Relaxed structures: Ni3Pd

In Ni3Pd, a fraction x of the Ni atoms was replaced by Au. Every composition used one cell of 8 atoms with 6 of these sites, and the atoms and the lattice relaxed.

Ni3Pd (Fmmm), spin-polarized, relaxed in r2SCAN (our DFT code):
{"group": "Fmmm", "cell": {"a": 5.107, "b": 5.113, "c": 7.196}, "sites": [["Ni", "4b", 0, 0, 0.5], ["Ni", "8f", 0.25, 0.25, 0.25], ["Pd", "4a", 0, 0, 0]]}

Ni3Pd (Fmmm), spin-polarized, relaxed in PBEsol (our DFT code):
{"group": "Fmmm", "cell": {"a": 5.072, "b": 5.076, "c": 7.165}, "sites": [["Ni", "4b", 0, 0, 0.5], ["Ni", "8f", 0.25, 0.25, 0.25], ["Pd", "4a", 0, 0, 0]]}

Ni3Pd (Fmmm), spin-polarized, relaxed in optPBE-vdW (VASP):
{"group": "Fmmm", "cell": {"a": 5.174, "b": 5.175, "c": 7.302}, "sites": [["Ni", "4b", 0, 0, 0.5], ["Ni", "8f", 0.25, 0.25, 0.25], ["Pd", "4a", 0, 0, 0]]}

Ni3Pd (Fmmm), spin-polarized, relaxed in r2SCAN+rVV10 (our DFT code):
{"group": "Fmmm", "cell": {"a": 5.087, "b": 5.093, "c": 7.168}, "sites": [["Ni", "4b", 0, 0, 0.5], ["Ni", "8f", 0.25, 0.25, 0.25], ["Pd", "4a", 0, 0, 0]]}

Ni5AuPd2 (Cmmm), spin-polarized, relaxed in PBEsol (our DFT code):
{"group": "Cmmm", "cell": {"a": 5.27, "b": 7.075, "c": 5.322}, "sites": [["Au", "2b", 0, 0.5, 0], ["Ni", "2d", 0, 0, 0.5], ["Ni", "8m", 0.25, 0.25, 0.2652], ["Pd", "2a", 0, 0, 0], ["Pd", "2c", 0, 0.5, 0.5]]}

Ni5AuPd2 (Cmmm), spin-polarized, relaxed in HISS (our DFT code):
{"group": "Cmmm", "cell": {"a": 5.584, "b": 6.994, "c": 5.62}, "sites": [["Au", "2b", 0, 0.5, 0], ["Ni", "2d", 0, 0, 0.5], ["Ni", "8m", 0.25, 0.25, 0.2578], ["Pd", "2a", 0, 0, 0], ["Pd", "2c", 0, 0.5, 0.5]]}

Ni3Au3Pd2 (C222), spin-polarized, relaxed in PBEsol (our DFT code):
{"group": "C222", "cell": {"a": 5.383, "b": 7.73, "c": 5.4}, "sites": [["Au", "2b", 0, 0.5, 0], ["Au", "4k", 0.25, 0.25, 0.7356], ["Ni", "2d", 0, 0, 0.5], ["Ni", "4k", 0.25, 0.25, 0.2514], ["Pd", "2a", 0, 0, 0], ["Pd", "2c", 0, 0.5, 0.5]]}

Ni3Au3Pd2 (C222), spin-polarized, relaxed in optPBE-vdW (VASP):
{"group": "C222", "cell": {"a": 5.5, "b": 7.893, "c": 5.524}, "sites": [["Au", "2b", 0, 0.5, 0], ["Au", "4k", 0.25, 0.25, 0.735], ["Ni", "2d", 0, 0, 0.5], ["Ni", "4k", 0.25, 0.25, 0.2517], ["Pd", "2a", 0, 0, 0], ["Pd", "2c", 0, 0.5, 0.5]]}

Ni3Au3Pd2 (C222), spin-polarized, relaxed in r2SCAN+rVV10 (our DFT code):
{"group": "C222", "cell": {"a": 5.447, "b": 7.703, "c": 5.449}, "sites": [["Au", "2b", 0, 0.5, 0], ["Au", "4k", 0.25, 0.25, 0.7358], ["Ni", "2d", 0, 0, 0.5], ["Ni", "4k", 0.25, 0.25, 0.2542], ["Pd", "2a", 0, 0, 0], ["Pd", "2c", 0, 0.5, 0.5]]}

Ni3Au3Pd2 (C222), spin-polarized, relaxed in HSE06 (our DFT code):
{"group": "C222", "cell": {"a": 5.514, "b": 7.844, "c": 5.561}, "sites": [["Au", "2b", 0, 0.5, 0], ["Au", "4k", 0.25, 0.25, 0.7368], ["Ni", "2d", 0, 0, 0.5], ["Ni", "4k", 0.25, 0.25, 0.251], ["Pd", "2a", 0, 0, 0], ["Pd", "2c", 0, 0.5, 0.5]]}

Ni3Au3Pd2 (C222), spin-polarized, relaxed in HISS (our DFT code):
{"group": "C222", "cell": {"a": 5.572, "b": 7.809, "c": 5.544}, "sites": [["Au", "2b", 0, 0.5, 0], ["Au", "4k", 0.25, 0.25, 0.737], ["Ni", "2d", 0, 0, 0.5], ["Ni", "4k", 0.25, 0.25, 0.2488], ["Pd", "2a", 0, 0, 0], ["Pd", "2c", 0, 0.5, 0.5]]}

NiAu5Pd2 (C222), relaxed in PBEsol (our DFT code):
{"group": "C222", "cell": {"a": 5.598, "b": 7.889, "c": 5.65}, "sites": [["Au", "2a", 0, 0, 0], ["Au", "2c", 0, 0.5, 0.5], ["Au", "2d", 0, 0, 0.5], ["Au", "4k", 0.25, 0.25, 0.2406], ["Ni", "2b", 0, 0.5, 0], ["Pd", "4k", 0.25, 0.25, 0.7541]]}

NiAu5Pd2 (C222), relaxed in HISS (our DFT code):
{"group": "C222", "cell": {"a": 5.701, "b": 7.852, "c": 5.725}, "sites": [["Au", "2a", 0, 0, 0], ["Au", "2c", 0, 0.5, 0.5], ["Au", "2d", 0, 0, 0.5], ["Au", "4k", 0.25, 0.25, 0.2399], ["Ni", "2b", 0, 0.5, 0], ["Pd", "4k", 0.25, 0.25, 0.7535]]}

Au3Pd (Fmmm), relaxed in optPBE-vdW (VASP):
{"group": "Fmmm", "cell": {"a": 5.863, "b": 5.902, "c": 8.095}, "sites": [["Au", "4b", 0, 0, 0.5], ["Au", "8f", 0.25, 0.25, 0.25], ["Pd", "4a", 0, 0, 0]]}

Au3Pd (Fmmm), relaxed in r2SCAN+rVV10 (our DFT code):
{"group": "Fmmm", "cell": {"a": 5.741, "b": 5.772, "c": 7.982}, "sites": [["Au", "4b", 0, 0, 0.5], ["Au", "8f", 0.25, 0.25, 0.25], ["Pd", "4a", 0, 0, 0]]}

Au3Pd (Fmmm), relaxed in HISS (our DFT code):
{"group": "Fmmm", "cell": {"a": 5.765, "b": 5.791, "c": 8.057}, "sites": [["Au", "4b", 0, 0, 0.5], ["Au", "8f", 0.25, 0.25, 0.25], ["Pd", "4a", 0, 0, 0]]}
